Relaxed structures: Ni3Se4

Films of Ni3Se4 with (110) faces were cut to different thicknesses. Each has the bulk's composition, and bare surfaces. The in-plane lattice was held at the bulk's, and all atoms relaxed.

Ni3Se4 (C2/m), relaxed in PBE (VASP):
{"group": "C2/m", "cell": {"a": 11.984, "b": 3.678, "c": 6.21, "beta": 120.43}, "sites": [["Ni", "2a", 0, 0, 0], ["Ni", "4i", 0.2404, 0.5, 0.7211], ["Se", "4i", 0.1193, 0, 0.4578], ["Se", "4i", 0.1353, 0.5, 0.9764]]}

The (110) surface of Ni3Se4 (C2/m), 3.5 Å film, relaxed in PBE (VASP):
7
Lattice="6.21 -0.0002 0 -3.0351 5.484 0 0 0 15.5276" pbc="T T F"
Se 1.562 2.498 6.564
Se -1.546 5.205 6.808
Ni 0.264 4.046 7.728
Ni 0 1.233 7.764
Ni 2.911 3.905 7.799
Se -1.489 2.745 8.72
Se 1.613 5.453 8.963

The (110) surface of Ni3Se4 (C2/m), 6.9 Å film, relaxed in PBE (VASP):
14
Lattice="6.21 -0.0002 0 -3.0351 5.484 0 0 0 18.9928" pbc="T T F"
Se -2.117 4.947 6.645
Se 1.832 2.721 7.063
Ni -0.053 4.004 7.164
Ni 0.124 1.325 7.883
Se 4.165 0.218 8.184
Ni 2.955 4.197 8.676
Se -1.085 3.096 9.045
Se 1.085 0.604 9.947
Ni 0.22 4.987 10.317
Se 2.045 3.481 10.808
Ni -0.124 2.375 11.11
Ni 3.227 5.18 11.829
Se 4.378 0.979 11.929
Se -0.918 4.237 12.347

The (110) surface of Ni3Se4 (C2/m), 10.4 Å film, relaxed in PBE (VASP):
21
Lattice="6.21 -0.0002 0 -3.0351 5.484 0 0 0 22.4579" pbc="T T F"
Se -2.068 4.992 6.655
Se 1.865 2.738 7.064
Ni -0.024 4.025 7.226
Ni 0.161 1.36 7.894
Se 4.137 0.317 8.125
Ni 2.936 4.263 8.616
Se -1.06 3.113 9.099
Se 0.971 0.527 10.008
Ni 0.154 5.022 10.232
Se 2.083 3.673 10.77
Ni 0 2.467 11.229
Se 4.126 1.26 11.688
Ni 3.02 5.395 12.226
Se -0.971 4.406 12.45
Se 1.06 1.82 13.359
Ni 3.274 0.67 13.842
Se 2.073 4.616 14.333
Ni -0.162 3.573 14.564
Ni 0.024 0.908 15.232
Se 4.345 2.195 15.394
Se -0.967 5.425 15.803
